Crystal record: SrYCo4C4 (F222)

SrYCo4C4 was derived from SrYIr4C4 (F222; itself made from YIr2B2 by substitution) by replacing Ir by Co.

Method
We optimised the atoms and lattice with plane-wave PBEsol in GPAW, keeping the symmetry. For comparison we relaxed it with the machine-learned potential MACE-MPA-0.

Computing times, on virtual CPUs of a shared server
Method | k-points | One run
PBEsol (GPAW) | 7×7×7 | 2.6 min on 8 CPUs
MACE-MPA-0 | n/a | under 1 s on 1 CPU
One run is the wall time to compute the 10-atom cell from scratch, at fixed geometry with those k-points, plus any analysis of its bands, orbitals and charges, which differs between methods.

The density of states is a broadened average over interpolated bands, and can be 20% or more from the value at the Fermi level itself. The properties listed below are for a state with no moment on Co. The formation energy's elemental references include diamond-cubic C.

Properties
Property | Method and value
Formation energy (eV/atom) | PBEsol gives −0.107, MACE-MPA-0 gives −0.097
Volume per atom (Å³) | PBEsol gives 11.29, MACE-MPA-0 gives 11.57
Bulk modulus (GPa) | MACE-MPA-0 gives 183
Density of states at E_F (states/eV per atom) | PBEsol gives 0.69

It has no band gap in PBEsol, and the states at the Fermi level are mainly Co d.

Stability
At 0 K, MACE-MPA-0 finds no imaginary vibration in a supercell of 80 atoms.

Structure
The crystal is orthorhombic (F222). Its primitive cell in JSON:
{"lattice_angstrom": [[0.0, 4.3212, 4.4878], [2.9107, 0.0, 4.4878], [2.9107, 4.3212, 0.0]], "species": ["C", "C", "C", "C", "Sr", "Y", "Co", "Co", "Co", "Co"], "fractional": [[0.5667, 0.9333, 0.5667], [0.3205, 0.6795, 0.3205], [0.9333, 0.5667, 0.9333], [0.6795, 0.3205, 0.6795], [0.0, 0.0, 0.0], [0.25, 0.25, 0.25], [0.8827, 0.8827, 0.6173], [0.6348, 0.6348, 0.3652], [0.3652, 0.3652, 0.6348], [0.6173, 0.6173, 0.8827]]}